Relaxed structures: GaSiO3

In GaSiO3, every Si atom was replaced by Ge or Sn. Each began in the structure of GaSiO3, and the atoms and the lattice relaxed within its symmetry.

GaSiO3 (P-31m), relaxed in r2SCAN:
{"group": "P-31m", "cell": {"a": 4.656, "c": 6.082}, "sites": [["Ga", "2e", 0, 0, 0.3036], ["O", "6k", 0, 0.3648, 0.16], ["Si", "2c", "1/3", "2/3", 0]]}

GaGeO3 (P-31m), relaxed in r2SCAN:
{"group": "P-31m", "cell": {"a": 4.882, "c": 6.103}, "sites": [["Ga", "2e", 0, 0, 0.3039], ["Ge", "2c", "1/3", "2/3", 0], ["O", "6k", 0, 0.3557, 0.1698]]}

GaGeO3 (P-31m), relaxed in PBEsol:
{"group": "P-31m", "cell": {"a": 4.905, "c": 6.088}, "sites": [["Ga", "2e", 0, 0, 0.3033], ["Ge", "2c", "1/3", "2/3", 0], ["O", "6k", 0, 0.3567, 0.1717]]}

GaSnO3 (P-31m), relaxed in PBEsol:
{"group": "P-31m", "cell": {"a": 5.279, "c": 6.108}, "sites": [["Ga", "2e", 0, 0, 0.3029], ["O", "6k", 0, 0.3382, 0.1826], ["Sn", "2c", "1/3", "2/3", 0]]}

GaGeO3 (P-31m), held on the lattice of GaSiO3, relaxed in r2SCAN:
{"group": "P-31m", "cell": {"a": 4.656, "c": 6.082}, "sites": [["Ga", "2e", 0, 0, 0.3123], ["Ge", "2c", "1/3", "2/3", 0], ["O", "6k", 0, 0.3569, 0.1747]]}

GaGeO3 (P-31m), held on the lattice of GaSiO3, relaxed in PBEsol:
{"group": "P-31m", "cell": {"a": 4.672, "c": 6.07}, "sites": [["Ga", "2e", 0, 0, 0.3119], ["Ge", "2c", "1/3", "2/3", 0], ["O", "6k", 0, 0.3584, 0.177]]}
